Relaxed structures: CaTl2O4

In CaTl2O4, one Ca atom in 6 was replaced by Mg, Cd or Ba. All runs used one cell of 42 atoms, in which the atoms and the lattice relaxed.

CaTl2O4 (Cmcm), relaxed in HSE06:
{"group": "Cmcm", "cell": {"a": 3.326, "b": 11.029, "c": 10.485}, "sites": [["Ca", "4c", 0, 0.1081, 0.25], ["O", "4a", 0, 0, 0], ["O", "4c", 0, 0.4598, 0.25], ["O", "8f", 0, 0.2797, 0.6154], ["Tl", "8f", 0, 0.3654, 0.0716]]}

Mg substituting for Ca in CaTl2O4 (Cmcm), 1 in 6, relaxed in HSE06:
{"group": "Amm2", "cell": {"a": 10.48, "b": 9.903, "c": 10.972}, "sites": [["Ca", "2a", 0, 0, 0.4389], ["Ca", "4d", 0, 0.1663, 0.9437], ["Ca", "4e", 0.5, 0.1707, 0.7252], ["Mg", "2b", 0.5, 0, 0.2283], ["O", "2a", 0, 0, 0.7934], ["O", "2b", 0.5, 0, 0.871], ["O", "4c", 0.1348, 0, 0.0528], ["O", "4c", 0.238, 0, 0.3387], ["O", "4c", 0.366, 0, 0.6107], ["O", "4d", 0, 0.1699, 0.293], ["O", "4e", 0.5, 0.1507, 0.3638], ["O", "8f", 0.1362, 0.1684, 0.5548], ["O", "8f", 0.2557, 0.1674, 0.8326], ["O", "8f", 0.3692, 0.1609, 0.1163], ["Tl", "4c", 0.1789, 0, 0.6988], ["Tl", "4c", 0.3249, 0, 0.9702], ["Tl", "8f", 0.1791, 0.166, 0.199], ["Tl", "8f", 0.3235, 0.1657, 0.4659]]}

Mg substituting for Ca in CaTl2O4 (Cmcm), 1 in 6, relaxed in PBEsol:
{"group": "Amm2", "cell": {"a": 10.468, "b": 9.911, "c": 11.002}, "sites": [["Ca", "2a", 0, 0, 0.4386], ["Ca", "4d", 0, 0.1662, 0.9449], ["Ca", "4e", 0.5, 0.1705, 0.7252], ["Mg", "2b", 0.5, 0, 0.2228], ["O", "2a", 0, 0, 0.7972], ["O", "2b", 0.5, 0, 0.8679], ["O", "4c", 0.1323, 0, 0.0517], ["O", "4c", 0.2327, 0, 0.3417], ["O", "4c", 0.3686, 0, 0.6118], ["O", "4d", 0, 0.1711, 0.2963], ["O", "4e", 0.5, 0.1501, 0.3605], ["O", "8f", 0.1341, 0.169, 0.554], ["O", "8f", 0.2577, 0.1673, 0.8314], ["O", "8f", 0.3717, 0.1594, 0.1176], ["Tl", "4c", 0.1781, 0, 0.6983], ["Tl", "4c", 0.3246, 0, 0.9694], ["Tl", "8f", 0.1789, 0.1658, 0.1992], ["Tl", "8f", 0.3244, 0.1658, 0.4662]]}

Mg substituting for Ca in CaTl2O4 (Cmcm), 1 in 6, relaxed in r2SCAN:
{"group": "Amm2", "cell": {"a": 10.498, "b": 9.926, "c": 11.024}, "sites": [["Ca", "2a", 0, 0, 0.439], ["Ca", "4d", 0, 0.1662, 0.9447], ["Ca", "4e", 0.5, 0.1706, 0.7249], ["Mg", "2b", 0.5, 0, 0.2233], ["O", "2a", 0, 0, 0.7954], ["O", "2b", 0.5, 0, 0.8693], ["O", "4c", 0.1332, 0, 0.0517], ["O", "4c", 0.2341, 0, 0.3411], ["O", "4c", 0.3677, 0, 0.6117], ["O", "4d", 0, 0.1708, 0.2947], ["O", "4e", 0.5, 0.1497, 0.3615], ["O", "8f", 0.1351, 0.1689, 0.5541], ["O", "8f", 0.2568, 0.1673, 0.832], ["O", "8f", 0.371, 0.1592, 0.1179], ["Tl", "4c", 0.1784, 0, 0.6985], ["Tl", "4c", 0.3246, 0, 0.9695], ["Tl", "8f", 0.179, 0.1657, 0.1992], ["Tl", "8f", 0.3243, 0.1657, 0.4659]]}

Cd substituting for Ca in CaTl2O4 (Cmcm), 1 in 6, relaxed in HSE06:
{"group": "Amm2", "cell": {"a": 10.501, "b": 9.945, "c": 11.015}, "sites": [["Ca", "2a", 0, 0, 0.4395], ["Ca", "4d", 0, 0.1665, 0.9426], ["Ca", "4e", 0.5, 0.1689, 0.7248], ["Cd", "2b", 0.5, 0, 0.2223], ["O", "2a", 0, 0, 0.7935], ["O", "2b", 0.5, 0, 0.8722], ["O", "4c", 0.135, 0, 0.0534], ["O", "4c", 0.2392, 0, 0.338], ["O", "4c", 0.3652, 0, 0.6121], ["O", "4d", 0, 0.1689, 0.2931], ["O", "4e", 0.5, 0.1613, 0.3712], ["O", "8f", 0.1348, 0.1677, 0.5547], ["O", "8f", 0.2521, 0.1671, 0.8331], ["O", "8f", 0.3659, 0.1654, 0.1133], ["Tl", "4c", 0.1782, 0, 0.6988], ["Tl", "4c", 0.3231, 0, 0.9685], ["Tl", "8f", 0.1782, 0.1664, 0.1989], ["Tl", "8f", 0.3213, 0.1657, 0.4668]]}

Cd substituting for Ca in CaTl2O4 (Cmcm), 1 in 6, relaxed in PBEsol:
{"group": "Amm2", "cell": {"a": 10.497, "b": 9.95, "c": 11.04}, "sites": [["Ca", "2a", 0, 0, 0.4397], ["Ca", "4d", 0, 0.1664, 0.9439], ["Ca", "4e", 0.5, 0.1689, 0.7244], ["Cd", "2b", 0.5, 0, 0.22], ["O", "2a", 0, 0, 0.7975], ["O", "2b", 0.5, 0, 0.8687], ["O", "4c", 0.1326, 0, 0.0525], ["O", "4c", 0.2347, 0, 0.3401], ["O", "4c", 0.3676, 0, 0.6129], ["O", "4d", 0, 0.1699, 0.2967], ["O", "4e", 0.5, 0.1603, 0.3674], ["O", "8f", 0.1324, 0.168, 0.5541], ["O", "8f", 0.2538, 0.167, 0.8323], ["O", "8f", 0.368, 0.165, 0.114], ["Tl", "4c", 0.1776, 0, 0.6987], ["Tl", "4c", 0.3234, 0, 0.9682], ["Tl", "8f", 0.1778, 0.1664, 0.199], ["Tl", "8f", 0.3219, 0.1655, 0.4668]]}

Cd substituting for Ca in CaTl2O4 (Cmcm), 1 in 6, relaxed in r2SCAN:
{"group": "Amm2", "cell": {"a": 10.523, "b": 9.971, "c": 11.063}, "sites": [["Ca", "2a", 0, 0, 0.4401], ["Ca", "4d", 0, 0.1664, 0.9436], ["Ca", "4e", 0.5, 0.1687, 0.7243], ["Cd", "2b", 0.5, 0, 0.2205], ["O", "2a", 0, 0, 0.7957], ["O", "2b", 0.5, 0, 0.8704], ["O", "4c", 0.1334, 0, 0.0526], ["O", "4c", 0.2372, 0, 0.339], ["O", "4c", 0.3668, 0, 0.613], ["O", "4d", 0, 0.1694, 0.2951], ["O", "4e", 0.5, 0.1607, 0.3689], ["O", "8f", 0.1333, 0.1678, 0.5539], ["O", "8f", 0.2529, 0.167, 0.8327], ["O", "8f", 0.3674, 0.1652, 0.1141], ["Tl", "4c", 0.1778, 0, 0.6988], ["Tl", "4c", 0.3232, 0, 0.9683], ["Tl", "8f", 0.178, 0.1664, 0.199], ["Tl", "8f", 0.3218, 0.1656, 0.4668]]}

Ba substituting for Ca in CaTl2O4 (Cmcm), 1 in 6, relaxed in HSE06:
{"group": "Amm2", "cell": {"a": 10.542, "b": 10.1, "c": 11.088}, "sites": [["Ba", "2b", 0.5, 0, 0.2263], ["Ca", "2a", 0, 0, 0.4405], ["Ca", "4d", 0, 0.1669, 0.9387], ["Ca", "4e", 0.5, 0.1617, 0.7248], ["O", "2a", 0, 0, 0.7926], ["O", "2b", 0.5, 0, 0.8767], ["O", "4c", 0.1346, 0, 0.0542], ["O", "4c", 0.246, 0, 0.3358], ["O", "4c", 0.3643, 0, 0.6147], ["O", "4d", 0, 0.1662, 0.2919], ["O", "4e", 0.5, 0.1855, 0.3847], ["O", "8f", 0.1318, 0.1649, 0.5532], ["O", "8f", 0.2444, 0.1656, 0.8343], ["O", "8f", 0.3581, 0.1745, 0.11], ["Tl", "4c", 0.1767, 0, 0.6971], ["Tl", "4c", 0.3174, 0, 0.9639], ["Tl", "8f", 0.1758, 0.1684, 0.1973], ["Tl", "8f", 0.3177, 0.1667, 0.4682]]}

Ba substituting for Ca in CaTl2O4 (Cmcm), 1 in 6, relaxed in PBEsol:
{"group": "Amm2", "cell": {"a": 10.541, "b": 10.101, "c": 11.093}, "sites": [["Ba", "2b", 0.5, 0, 0.2272], ["Ca", "2a", 0, 0, 0.4417], ["Ca", "4d", 0, 0.1668, 0.9396], ["Ca", "4e", 0.5, 0.1617, 0.7227], ["O", "2a", 0, 0, 0.7965], ["O", "2b", 0.5, 0, 0.8717], ["O", "4c", 0.1323, 0, 0.0539], ["O", "4c", 0.2453, 0, 0.3357], ["O", "4c", 0.3666, 0, 0.6145], ["O", "4d", 0, 0.166, 0.2961], ["O", "4e", 0.5, 0.1881, 0.3811], ["O", "8f", 0.1293, 0.1651, 0.553], ["O", "8f", 0.2432, 0.1658, 0.8346], ["O", "8f", 0.3607, 0.1744, 0.1103], ["Tl", "4c", 0.1764, 0, 0.6975], ["Tl", "4c", 0.3188, 0, 0.9645], ["Tl", "8f", 0.1751, 0.1683, 0.1972], ["Tl", "8f", 0.3178, 0.1667, 0.4678]]}

Ba substituting for Ca in CaTl2O4 (Cmcm), 1 in 6, relaxed in r2SCAN:
{"group": "Amm2", "cell": {"a": 10.573, "b": 10.129, "c": 11.127}, "sites": [["Ba", "2b", 0.5, 0, 0.227], ["Ca", "2a", 0, 0, 0.4414], ["Ca", "4d", 0, 0.1668, 0.9396], ["Ca", "4e", 0.5, 0.1617, 0.7231], ["O", "2a", 0, 0, 0.7947], ["O", "2b", 0.5, 0, 0.8739], ["O", "4c", 0.1332, 0, 0.0536], ["O", "4c", 0.2452, 0, 0.3357], ["O", "4c", 0.3657, 0, 0.615], ["O", "4d", 0, 0.1662, 0.2942], ["O", "4e", 0.5, 0.1879, 0.3832], ["O", "8f", 0.1301, 0.165, 0.5526], ["O", "8f", 0.2436, 0.1657, 0.8345], ["O", "8f", 0.3595, 0.1751, 0.1105], ["Tl", "4c", 0.1765, 0, 0.6973], ["Tl", "4c", 0.3182, 0, 0.9641], ["Tl", "8f", 0.1753, 0.1685, 0.1973], ["Tl", "8f", 0.3176, 0.1667, 0.4679]]}
